Relaxed structures: Hf6AlN

Films of Hf6AlN with (11-20) faces were cut to different thicknesses. Each has the bulk's composition, and bare surfaces. Indices refer to the conventional cell of the ordered crystal (R-3). The in-plane lattice was held at the bulk's, and all atoms relaxed.

Hf6AlN (R-3), relaxed in PBEsol (VASP):
{"group": "R-3", "cell": {"a": 8.272, "c": 7.52}, "sites": [["Al", "3a", 0, 0, 0], ["Hf", "18f", 0.0689, 0.248, 0.6631], ["N", "3b", 0, 0, 0.5]]}

The (11-20) surface of Hf6AlN (R-3), 4.1 Å film, relaxed in r2SCAN (VASP):
8
Lattice="5.4375 -0.0126 0 -1.9288 6.6963 0 0 0 16.5331" pbc="T T F"
Hf -0.109 5.703 6.684
Hf 4.516 0.459 7.164
Hf 1.772 1.893 7.603
N 2.719 -0.006 8.267
Al -0.964 3.348 8.267
Hf 1.737 4.791 8.93
Hf -1.008 6.224 9.369
Hf 3.618 0.981 9.849

The (11-20) surface of Hf6AlN (R-3), 4.1 Å film, relaxed in PBEsol (VASP):
8
Lattice="5.3939 -0.0003 0 -1.8983 6.6592 0 0 0 16.5331" pbc="T T F"
Hf -0.093 5.667 6.692
Hf 4.493 0.463 7.18
Hf 1.771 1.896 7.614
N 2.697 0 8.267
Al -0.949 3.33 8.267
Hf 1.725 4.763 8.919
Hf -0.997 6.196 9.353
Hf 3.588 0.991 9.841

The (11-20) surface of Hf6AlN (R-3), 8.3 Å film, relaxed in r2SCAN (VASP):
16
Lattice="5.4375 -0.0126 0 -1.9288 6.6963 0 0 0 20.6689" pbc="T T F"
Hf -0.181 5.745 6.687
Hf 4.468 0.536 7.154
Hf 1.729 1.862 7.683
Al -0.926 3.326 8.335
N 0.783 6.66 8.27
Hf 1.822 4.735 8.752
Hf -1.008 6.188 9.504
Hf 3.637 0.925 10.048
Hf 0.836 2.41 10.621
Hf 3.552 3.844 11.165
Hf 0.722 5.297 11.917
Al 5.4 0.009 12.334
N 1.761 3.372 12.399
Hf 2.744 1.474 12.985
Hf 0.005 2.799 13.515
Hf 2.725 4.287 13.982

The (11-20) surface of Hf6AlN (R-3), 8.3 Å film, relaxed in PBEsol (VASP):
16
Lattice="5.3939 -0.0003 0 -1.8983 6.6592 0 0 0 20.6689" pbc="T T F"
Hf -0.141 5.709 6.716
Hf 4.446 0.53 7.187
Hf 1.725 1.858 7.697
Al -0.918 3.307 8.338
N 0.793 6.636 8.305
Hf 1.811 4.708 8.772
Hf -0.994 6.151 9.501
Hf 3.606 0.933 10.053
Hf 0.839 2.397 10.616
Hf 3.541 3.837 11.168
Hf 0.736 5.28 11.897
Al 5.363 0.022 12.331
N 1.754 3.352 12.364
Hf 2.719 1.471 12.972
Hf -0.001 2.799 13.482
Hf 2.687 4.28 13.953

The (11-20) surface of Hf6AlN (R-3), 12.4 Å film, relaxed in r2SCAN (VASP):
24
Lattice="5.4375 -0.0126 0 -1.9288 6.6963 0 0 0 24.8047" pbc="T T F"
Hf -0.172 5.756 6.693
Hf 4.508 0.558 7.135
Hf 1.765 1.869 7.674
Al -0.89 3.334 8.333
N 0.809 6.662 8.263
Hf 1.904 4.747 8.687
Hf -0.955 6.184 9.544
Hf 3.719 0.899 10.024
Hf 0.828 2.447 10.591
Hf 3.502 3.837 11.137
Hf 0.767 5.271 11.928
Al 0 0 12.402
N 1.754 3.342 12.402
Hf 2.742 1.412 12.877
Hf 0.007 2.847 13.667
Hf 2.68 4.236 14.214
Hf -0.21 5.785 14.781
Hf 4.464 0.499 15.261
Hf 1.604 1.937 16.118
N 2.7 0.022 16.541
Al 4.398 3.349 16.472
Hf 1.744 4.815 17.131
Hf -0.999 6.125 17.669
Hf 3.68 0.927 18.111

The (11-20) surface of Hf6AlN (R-3), 12.4 Å film, relaxed in PBEsol (VASP):
24
Lattice="5.3939 -0.0003 0 -1.8983 6.6592 0 0 0 24.8047" pbc="T T F"
Hf -0.13 5.727 6.735
Hf 4.494 0.554 7.194
Hf 1.772 1.867 7.698
N 0.821 6.639 8.313
Al -0.873 3.316 8.358
Hf 1.883 4.723 8.738
Hf -0.949 6.152 9.552
Hf 3.679 0.915 10.051
Hf 0.846 2.423 10.603
Hf 3.493 3.827 11.165
Hf 0.779 5.248 11.909
Al 0 0 12.402
N 1.748 3.329 12.402
Hf 2.717 1.411 12.896
Hf 0.002 2.831 13.639
Hf 2.65 4.236 14.202
Hf -0.183 5.744 14.754
Hf 4.444 0.507 15.253
Hf 1.613 1.936 16.066
Al 4.369 3.342 16.447
N 2.675 0.02 16.491
Hf 1.724 4.792 17.107
Hf -0.998 6.105 17.611
Hf 3.626 0.932 18.07
